Relaxed structures: SbSeCl

In SbSeCl, every Cl atom was replaced by Br or I. Each began in the structure of SbSeCl, and the atoms and the lattice relaxed within its symmetry.

SbSeCl (P63mc), relaxed in rev-vdW-DF2 (Quantum ESPRESSO):
{"group": "P6_3mc", "cell": {"a": 4.001, "c": 12.242}, "sites": [["Cl", "2a", 0, 0, 0.1423], ["Sb", "2b", "1/3", "2/3", 0.9986], ["Se", "2b", "1/3", "2/3", 0.3709]]}

SbSeCl (P63mc), relaxed in LDA (GPAW):
{"group": "P6_3mc", "cell": {"a": 3.925, "c": 11.765}, "sites": [["Cl", "2a", 0, 0, 0.1449], ["Sb", "2b", "1/3", "2/3", 0.9991], ["Se", "2b", "1/3", "2/3", 0.3678]]}

SbSeCl (P63mc), relaxed in SCAN+rVV10 (VASP):
{"group": "P6_3mc", "cell": {"a": 3.976, "c": 12.264}, "sites": [["Cl", "2a", 0, 0, 0.1417], ["Sb", "2b", "1/3", "2/3", 0.9984], ["Se", "2b", "1/3", "2/3", 0.3717]]}

SbSeCl (P63mc), relaxed in HSE06+D3(BJ) (VASP):
{"group": "P6_3mc", "cell": {"a": 3.93, "c": 11.971}, "sites": [["Cl", "2a", 0, 0, 0.1423], ["Sb", "2b", "1/3", "2/3", 0.9989], ["Se", "2b", "1/3", "2/3", 0.3706]]}

SbSeBr (P63mc), relaxed in rev-vdW-DF2 (Quantum ESPRESSO):
{"group": "P6_3mc", "cell": {"a": 4.041, "c": 12.781}, "sites": [["Br", "2a", 0, 0, 0.1452], ["Sb", "2b", "1/3", "2/3", 0.9937], ["Se", "2b", "1/3", "2/3", 0.3728]]}

SbSeBr (P63mc), relaxed in LDA (GPAW):
{"group": "P6_3mc", "cell": {"a": 3.962, "c": 12.291}, "sites": [["Br", "2a", 0, 0, 0.1483], ["Sb", "2b", "1/3", "2/3", 0.9939], ["Se", "2b", "1/3", "2/3", 0.3696]]}

SbSeBr (P63mc), relaxed in SCAN+rVV10 (VASP):
{"group": "P6_3mc", "cell": {"a": 4.016, "c": 12.837}, "sites": [["Br", "2a", 0, 0, 0.144], ["Sb", "2b", "1/3", "2/3", 0.9937], ["Se", "2b", "1/3", "2/3", 0.3741]]}

SbSeBr (P63mc), relaxed in HSE06+D3(BJ) (VASP):
{"group": "P6_3mc", "cell": {"a": 3.96, "c": 12.476}, "sites": [["Br", "2a", 0, 0, 0.1459], ["Sb", "2b", "1/3", "2/3", 0.9939], ["Se", "2b", "1/3", "2/3", 0.372]]}

SbSeI (P63mc), relaxed in LDA (GPAW):
{"group": "P6_3mc", "cell": {"a": 4.051, "c": 12.928}, "sites": [["I", "2a", 0, 0, 0.1499], ["Sb", "2b", "1/3", "2/3", 0.9881], ["Se", "2b", "1/3", "2/3", 0.3738]]}

SbSeI (P63mc), relaxed in SCAN+rVV10 (VASP):
{"group": "P6_3mc", "cell": {"a": 4.115, "c": 13.505}, "sites": [["I", "2a", 0, 0, 0.1451], ["Sb", "2b", "1/3", "2/3", 0.9882], ["Se", "2b", "1/3", "2/3", 0.3785]]}

SbSeI (P63mc), relaxed in HSE06+D3(BJ) (VASP):
{"group": "P6_3mc", "cell": {"a": 4.036, "c": 13.034}, "sites": [["I", "2a", 0, 0, 0.1486], ["Sb", "2b", "1/3", "2/3", 0.9882], ["Se", "2b", "1/3", "2/3", 0.375]]}

SbSeBr (P63mc), held on the lattice of SbSeCl, relaxed in rev-vdW-DF2 (Quantum ESPRESSO):
{"group": "P6_3mc", "cell": {"a": 4.001, "c": 12.242}, "sites": [["Br", "2a", 0, 0, 0.1514], ["Sb", "2b", "1/3", "2/3", 0.9933], ["Se", "2b", "1/3", "2/3", 0.3671]]}

SbSeBr (P63mc), held on the lattice of SbSeCl, relaxed in LDA (GPAW):
{"group": "P6_3mc", "cell": {"a": 3.925, "c": 11.766}, "sites": [["Br", "2a", 0, 0, 0.1543], ["Sb", "2b", "1/3", "2/3", 0.9936], ["Se", "2b", "1/3", "2/3", 0.3639]]}

SbSeBr (P63mc), held on the lattice of SbSeCl, relaxed in SCAN+rVV10 (VASP):
{"group": "P6_3mc", "cell": {"a": 3.976, "c": 12.267}, "sites": [["Br", "2a", 0, 0, 0.1504], ["Sb", "2b", "1/3", "2/3", 0.9933], ["Se", "2b", "1/3", "2/3", 0.3681]]}

SbSeBr (P63mc), held on the lattice of SbSeCl, relaxed in HSE06+D3(BJ) (VASP):
{"group": "P6_3mc", "cell": {"a": 3.931, "c": 11.97}, "sites": [["Br", "2a", 0, 0, 0.1511], ["Sb", "2b", "1/3", "2/3", 0.9937], ["Se", "2b", "1/3", "2/3", 0.367]]}
